Relaxed structures: Rh2CuAl

In Rh2CuAl, every Rh atom was replaced by Co or Ir. Each began in the structure of Rh2CuAl, and the atoms and the lattice relaxed within its symmetry.

Rh2CuAl (Fm-3m), relaxed in LDA (VASP):
{"group": "Fm-3m", "cell": {"a": 5.859}, "sites": [["Al", "4b", 0, 0, 0.5], ["Cu", "4a", 0, 0, 0], ["Rh", "8c", 0.25, 0.25, 0.25]]}

Rh2CuAl (Fm-3m), relaxed in revTPSS (VASP):
{"group": "Fm-3m", "cell": {"a": 5.909}, "sites": [["Al", "4b", 0, 0, 0.5], ["Cu", "4a", 0, 0, 0], ["Rh", "8c", 0.25, 0.25, 0.25]]}

Rh2CuAl (Fm-3m), relaxed in r2SCAN-L (VASP):
{"group": "Fm-3m", "cell": {"a": 5.954}, "sites": [["Al", "4b", 0, 0, 0.5], ["Cu", "4a", 0, 0, 0], ["Rh", "8c", 0.25, 0.25, 0.25]]}

Rh2CuAl (Fm-3m), relaxed in HSEsol (our DFT code):
{"group": "Fm-3m", "cell": {"a": 5.868}, "sites": [["Al", "4b", 0, 0, 0.5], ["Cu", "4a", 0, 0, 0], ["Rh", "8c", 0.25, 0.25, 0.25]]}

Co2CuAl (Fm-3m), spin-polarized, relaxed in PBEsol (our DFT code):
{"group": "Fm-3m", "cell": {"a": 5.612}, "sites": [["Al", "4b", 0, 0, 0.5], ["Co", "8c", 0.25, 0.25, 0.25], ["Cu", "4a", 0, 0, 0]]}

Co2CuAl (Fm-3m), spin-polarized, relaxed in revTPSS (VASP):
{"group": "Fm-3m", "cell": {"a": 5.609}, "sites": [["Al", "4b", 0, 0, 0.5], ["Co", "8c", 0.25, 0.25, 0.25], ["Cu", "4a", 0, 0, 0]]}

Co2CuAl (Fm-3m), spin-polarized, relaxed in r2SCAN-L (VASP):
{"group": "Fm-3m", "cell": {"a": 5.651}, "sites": [["Al", "4b", 0, 0, 0.5], ["Co", "8c", 0.25, 0.25, 0.25], ["Cu", "4a", 0, 0, 0]]}

Co2CuAl (Fm-3m), spin-polarized, relaxed in HSE06 (our DFT code) (doubtful):
{"group": "Fm-3m", "cell": {"a": 5.922}, "sites": [["Al", "4b", 0, 0, 0.5], ["Co", "8c", 0.25, 0.25, 0.25], ["Cu", "4a", 0, 0, 0]]}

Co2CuAl (Fm-3m), spin-polarized, relaxed in HSEsol (our DFT code) (doubtful):
{"group": "Fm-3m", "cell": {"a": 5.839}, "sites": [["Al", "4b", 0, 0, 0.5], ["Co", "8c", 0.25, 0.25, 0.25], ["Cu", "4a", 0, 0, 0]]}

Ir2CuAl (Fm-3m), relaxed in PBEsol (our DFT code):
{"group": "Fm-3m", "cell": {"a": 5.934}, "sites": [["Al", "4b", 0, 0, 0.5], ["Cu", "4a", 0, 0, 0], ["Ir", "8c", 0.25, 0.25, 0.25]]}

Ir2CuAl (Fm-3m), relaxed in LDA (VASP):
{"group": "Fm-3m", "cell": {"a": 5.907}, "sites": [["Al", "4b", 0, 0, 0.5], ["Cu", "4a", 0, 0, 0], ["Ir", "8c", 0.25, 0.25, 0.25]]}

Ir2CuAl (Fm-3m), relaxed in revTPSS (VASP):
{"group": "Fm-3m", "cell": {"a": 5.933}, "sites": [["Al", "4b", 0, 0, 0.5], ["Cu", "4a", 0, 0, 0], ["Ir", "8c", 0.25, 0.25, 0.25]]}

Ir2CuAl (Fm-3m), relaxed in r2SCAN-L (VASP):
{"group": "Fm-3m", "cell": {"a": 5.985}, "sites": [["Al", "4b", 0, 0, 0.5], ["Cu", "4a", 0, 0, 0], ["Ir", "8c", 0.25, 0.25, 0.25]]}

Ir2CuAl (Fm-3m), relaxed in HSE06 (our DFT code):
{"group": "Fm-3m", "cell": {"a": 5.944}, "sites": [["Al", "4b", 0, 0, 0.5], ["Cu", "4a", 0, 0, 0], ["Ir", "8c", 0.25, 0.25, 0.25]]}

Ir2CuAl (Fm-3m), relaxed in HSEsol (our DFT code):
{"group": "Fm-3m", "cell": {"a": 5.903}, "sites": [["Al", "4b", 0, 0, 0.5], ["Cu", "4a", 0, 0, 0], ["Ir", "8c", 0.25, 0.25, 0.25]]}

Co2CuAl (Fm-3m), held on the lattice of Rh2CuAl, spin-polarized, relaxed in r2SCAN (our DFT code):
{"group": "Fm-3m", "cell": {"a": 5.919}, "sites": [["Al", "4b", 0, 0, 0.5], ["Co", "8c", 0.25, 0.25, 0.25], ["Cu", "4a", 0, 0, 0]]}

Co2CuAl (Fm-3m), held on the lattice of Rh2CuAl, spin-polarized, relaxed in PBEsol (our DFT code):
{"group": "Fm-3m", "cell": {"a": 5.9}, "sites": [["Al", "4b", 0, 0, 0.5], ["Co", "8c", 0.25, 0.25, 0.25], ["Cu", "4a", 0, 0, 0]]}

Co2CuAl (Fm-3m), held on the lattice of Rh2CuAl, spin-polarized, relaxed in revTPSS (VASP):
{"group": "Fm-3m", "cell": {"a": 5.909}, "sites": [["Al", "4b", 0, 0, 0.5], ["Co", "8c", 0.25, 0.25, 0.25], ["Cu", "4a", 0, 0, 0]]}

Co2CuAl (Fm-3m), held on the lattice of Rh2CuAl, spin-polarized, relaxed in r2SCAN-L (VASP):
{"group": "Fm-3m", "cell": {"a": 5.954}, "sites": [["Al", "4b", 0, 0, 0.5], ["Co", "8c", 0.25, 0.25, 0.25], ["Cu", "4a", 0, 0, 0]]}

Co2CuAl (Fm-3m), held on the lattice of Rh2CuAl, spin-polarized, relaxed in HSE06 (our DFT code) (doubtful):
{"group": "Fm-3m", "cell": {"a": 5.916}, "sites": [["Al", "4b", 0, 0, 0.5], ["Co", "8c", 0.25, 0.25, 0.25], ["Cu", "4a", 0, 0, 0]]}

Co2CuAl (Fm-3m), held on the lattice of Rh2CuAl, spin-polarized, relaxed in HSEsol (our DFT code) (doubtful):
{"group": "Fm-3m", "cell": {"a": 5.868}, "sites": [["Al", "4b", 0, 0, 0.5], ["Co", "8c", 0.25, 0.25, 0.25], ["Cu", "4a", 0, 0, 0]]}
